Computed properties of SnSiCrO6 (R3)

SnSiCrO6 was modelled from SnSiMoO6 (R3; itself made from SnP2S6 by substitution) by replacing Mo by Cr.

Method
The geometry is from rev-vdW-DF2 (VASP, 520 eV cutoff) under symmetry constraints.

Computing times, on virtual CPUs of a shared server
Method | k-points | One run
rev-vdW-DF2 (VASP) | 8×8×8 | 5.3 min on 8 CPUs
One run is the wall time to compute the 9-atom cell from scratch, at fixed geometry with those k-points, plus any analysis of its bands, orbitals and charges, which differs between methods.

The density of states is a broadened average over interpolated bands, and can be 20% or more from the value at the Fermi level itself. rev-vdW-DF2 often misses the gap of magnetic compounds like this one. The spins were started parallel, and another order may lie lower.

Structure
{"space_group": "R3 (No. 146, hexagonal axes)", "abc_angstrom": [5.013, 5.013, 13.174], "angles": [90, 90, 120], "sites": [["O", "9b", 0.3959, 0.0563, 0.0588], ["O", "9b", 0.018, 0.6547, 0.2343], ["Si", "3a", 0, 0, 0.6337], ["Cr", "3a", 0, 0, 0.8289], ["Sn", "3a", 0, 0, 0.3243]]}

Properties
Property | rev-vdW-DF2
Formation energy (eV/atom) | −2.046
Spin moment per atom (μB) | 0.22
Volume per atom (Å³) | 10.62
Density of states at E_F (states/eV per atom) | 0.45

It has no band gap in rev-vdW-DF2, and the states at the Fermi level are mainly Cr d and O p.